Pb2LiCuS2F2 (P-4m2)

Pb2LiCuS2F2 was modelled from Sr2AgCuS2F2 (P-4m2) by replacing Sr by Pb, then replacing Ag by Li.

r2SCAN: meta-GGA DFT (VASP), gave the structure
HSE06: hybrid DFT (VASP), at the r2SCAN geometry
PBEsol: plane-wave DFT (VASP), relaxed for itself
SevenNet-0: machine-learned potential, relaxed for itself

Computing times, on virtual CPUs of a shared AMD EPYC server
Method | k-points | One run
r2SCAN (VASP) | 6×6×3 | 5.6 min on 1 CPU
PBEsol (VASP) | 6×6×3 | 2 min on 1 CPU
TM (VASP) | 6×6×3 | 10 min on 1 CPU
HSE12 (VASP) | 3×3×2 | 2.7 min on 4 CPUs
HSE06 (VASP) | 4×4×2 | 3.2 min on 16 CPUs
SevenNet-0 | n/a | under 1 s on 1 CPU
One run is the wall time to compute the 8-atom cell from scratch, at fixed geometry with those k-points, plus any analysis of its bands, orbitals and charges, which differs between methods. Semilocal runs correct the energies, forces and stresses of HSE06 (VASP) for a coarse k-mesh, and a single run's time leaves them out.

Spin-orbit coupling is left out of the properties listed below, though the crystal holds Pb. The formation energy's elemental references include the S8 molecule. The HSE06 k-mesh is coarse, which can put its gap about 0.05 eV off.

The crystal is tetragonal (P-4m2). Its primitive cell in extended XYZ format, in Å:
8
Lattice="3.9725 0 0 0 3.9725 0 0 0 8.7306" pbc="T T T"
F 1.986 1.986 4.365
F 0 0 4.365
S 0 1.986 7.374
S 1.986 0 1.357
Cu 1.986 1.986 0
Pb 0 1.986 2.823
Pb 1.986 0 5.908
Li 0 0 0

Pb has 4 F at 2.51 Å.

Band gap (eV): r2SCAN gives 1.36, HSE06 gives 1.96, PBEsol gives 1.10
Formation energy (eV/atom): r2SCAN gives −1.462, PBEsol gives −1.302, SevenNet-0 gives −1.271
Volume per atom (Å³): r2SCAN gives 17.22, PBEsol gives 16.74, SevenNet-0 gives 17.27
Bulk modulus (GPa): SevenNet-0 gives 55
Harmonic-mean electron mass (m_e): r2SCAN gives 0.404, HSE06 gives 0.366, PBEsol gives 0.438
Harmonic-mean hole mass (m_e): HSE06 gives 1.40

In r2SCAN the gap is nearly direct; the valence edge is mainly Cu d and S p; the conduction edge is mainly Pb p and Cu d.

At 0 K, SevenNet-0 finds no imaginary vibration in a supercell of 32 atoms.